Magnetic moments of KFe4F13 (I-4)

The starting structure is that of KSb4F13 (I-4), with Sb replaced by Fe.

Method
VASP relaxed the atoms and the lattice in PBE+U, with PBE PAW potentials (F, K_sv, Fe_pv), a 520 eV cutoff, Gaussian smearing of 0.05 eV, U = 5.3 eV on Fe d and 5×5×5 k-points along the computed cell's own vectors. r2SCAN was run once at that geometry, with no U, from the same starting spins. The spins are collinear and spin–orbit coupling is left out, so no moment has an orbital part. An atom's moment is the part within a sphere round it, so the atoms' moments needn't add up to the cell's. In a test, such moments on V to Ni lay typically 0.2 to 0.4 μB from measured ordered moments. In a test, a search of spin orders like the one below ended with antiparallel spins for three in four known antiferromagnets, and with parallel ones for seven in eight ferromagnets.

Computing times, on virtual CPUs of a shared Intel Xeon server
Method | k-points | Work | Runs | Total CPU time
PBE+U (VASP) | 5×5×5 | 1 cell of 18 atoms, relaxed | 6 | 4.6 h
r2SCAN (VASP) | 5×5×5 | 1 cell of 18 atoms, fixed geometry | 1 | 2.7 h
A total includes any relaxation, mostly from another method's geometry, and further runs for band edges, spin states, other properties or references, whose cells and meshes can differ.

A machine-learned potential finds that the relaxed structure, once disturbed, distorts and gains about 46 meV per atom or more. The atoms moved far, or the cell changed much in shape, as it relaxed. So its bonds may not be those of the starting structure. The PBE+U formation energy is against the pure elements, each relaxed by the same method but with no U on Fe. It includes the fitted corrections of Wang et al. (2021) that the Materials Project uses: −0.462 eV for each F and −2.256 eV for each Fe. In a test on known compounds, such values lay typically 0.05 eV per atom from measured enthalpies, and over 0.18 in one case of ten. It doesn't show whether the crystal is stable against other compounds.

Results
Property | Method and value
Net spin moment of the 18-atom cell | PBE+U gives 0.00 μB, r2SCAN gives 0.00 μB
Formation energy | PBE+U gives −2.555 eV/atom
Volume | PBE+U gives 12.04 Å³ per atom

In PBE+U the state given has antiparallel spins that cancel, and a gap at the computed k-points. Its spins started with sizes of 5 μB on Fe. The crystal was first relaxed from a start with parallel spins, and two other patterns of signs were then tried at that geometry. The lower lay 65 meV per atom of Fe below the first state, so it was relaxed in its turn and is the one given. The first had parallel spins, with a net moment of 20.00 μB for this cell. An order that wasn't tried may lie lower. The relaxation kept the symmetry of the atoms and their starting spins. Any distortions of under 0.02 Å were then averaged out.

Structure
The crystal is tetragonal (I-4). Its 18-atom cell in fractional coordinates:
a, b, c = 7.032, 7.032, 7.032 Å; α, β, γ = 97.32°, 97.32°, 138.16°
F 0.2167 0.6074 0.1674
F 0.9507 0.7833 0.3907
F 0.3926 0.56 0.6093
F 0.44 0.0493 0.8326
F 0.0234 0.7699 0.0025
F 0.25 0.75 0.5
F 0.9745 0.4144 0.7559
F 0.7814 0.0255 0.4398
F 0.5856 0.3416 0.5602
F 0.6584 0.2186 0.2441
F 0.7674 0.0209 0.9975
F 0.2301 0.2326 0.2535
F 0.9791 0.9766 0.7465
K 0.5 0.5 0
Fe 0.6878 0.9854 0.7066
Fe 0.0188 0.3122 0.2976
Fe 0.0146 0.7213 0.7024
Fe 0.2787 0.9812 0.2934

Spin moments in μB, in the same order of atoms:
PBE+U: −0.09 0.09 0.09 −0.09 0.02 0.00 0.02 −0.02 −0.02 0.02 0.02 −0.02 −0.02 0.00 4.40 −4.40 −4.40 4.40
r2SCAN: −0.11 0.11 0.11 −0.11 0.02 0.00 0.03 −0.03 −0.03 0.03 0.02 −0.02 −0.02 0.00 4.24 −4.24 −4.24 4.24